HfNi2Cu (P4/mmm)

This crystal was modelled from TiNi2Cu (P4/mmm) by replacing Ti by Hf.

Method
Structure relaxed by r2SCAN in our DFT code. Relaxed separately: PBEsol (our DFT code).

Computing times, on virtual CPUs of a shared AMD EPYC server
Method | k-points | One run
r2SCAN (our DFT code) | 12×12×7 | 37 s on 1 CPU
PBEsol (our DFT code) | 12×12×7 | 19 s on 1 CPU
OFR2 (VASP) | 12×12×7 | not given
r2SCAN (our DFT code, second run) | 12×12×7 | 20 s on 1 CPU
HSE06 (our DFT code) | 10×10×6 | 29 s on 4 CPUs
PBEsol+DMFT (w2dynamics) | 20×20×12 | not given
One run is the wall time to compute the 4-atom cell from scratch, at fixed geometry with those k-points, plus any analysis of its bands, orbitals and charges, which differs between methods. DMFT's k-points and times are for primitive cells, which can have fewer atoms, and one run covers its bands and all the iterations of its loop.

The properties listed below are for a state with no moment on Ni. The plasma energy is the unscreened one, from the bands' slopes on the Fermi surface, which was sampled on a fine grid of its own, and not on the k-mesh. It is not the plasmon's energy, which is shifted by transitions between bands. Among metals that have been measured, Drude fits to optical data mostly come within 10% of such values for simple and noble metals. They are up to about 40% lower for transition metals and their compounds, and lower still for strongly correlated ones. The mean over directions is a root mean square, and can be far from the value in any one direction: here the values in the basal plane and along c differ by a factor of up to 1.7. Spin-orbit coupling can matter with Hf: in tests on metals with 5d elements, it lowered the plasma energy by 5% typically and 17% at most. The product ρλ of resistivity and mean free path follows from the Fermi surface alone, which was sampled on a fine grid of its own, and not on the k-mesh. It assumes one mean free path λ for all electrons, and gives neither ρ nor λ by itself. The smaller it is, the less resistivity a thin film's or wire's surfaces add. As a guide to real films it is rough: among metals that have been measured, fits to resistivity against thickness match it for some, and are larger for most, at times tenfold. The mean over directions is a harmonic one, and can be far from the value in any one direction: here the values in the basal plane and along c differ by a factor of up to 3.0. Spin-orbit coupling can matter with Hf: in tests on W and Pt, it raised ρλ by 10 to 25%.

Properties
Property | Method and value
Formation energy (eV/atom) | r2SCAN gives −0.277, PBEsol gives −0.306
Volume per atom (Å³) | r2SCAN gives 13.30, PBEsol gives 13.13
Drude plasma energy (mean over directions), in eV | r2SCAN gives 4.57, PBEsol gives 4.47
Resistivity times mean free path, ρλ (mean over directions), in 10⁻¹⁶ Ω m² | r2SCAN gives 14.7, PBEsol gives 14.5

It has no band gap in r2SCAN, and the states at the Fermi level are mainly Ni d and Hf d. It has none in HSE06 either. Dynamical mean-field theory (PBEsol+DMFT in w2dynamics; U = 8.5 eV and J = 0.93 eV on Ni d) describes the paramagnet at 600 K. Such results depend on U and J. The paramagnet is a Fermi liquid. It has a mass enhancement of 1.2 and no large unscreened d moment.

Stability
At 0 K, PBEsol finds an imaginary vibration in a supercell of 128 atoms, which may only come from too few k-points.

Structure
The crystal is tetragonal (P4/mmm). Its primitive cell in fractional coordinates:
a, b, c = 3.164, 3.164, 5.314 Å; α, β, γ = 90°, 90°, 90°
Hf 0 0 0
Ni 0.5 0.5 0.2695
Ni 0.5 0.5 0.7305
Cu 0 0 0.5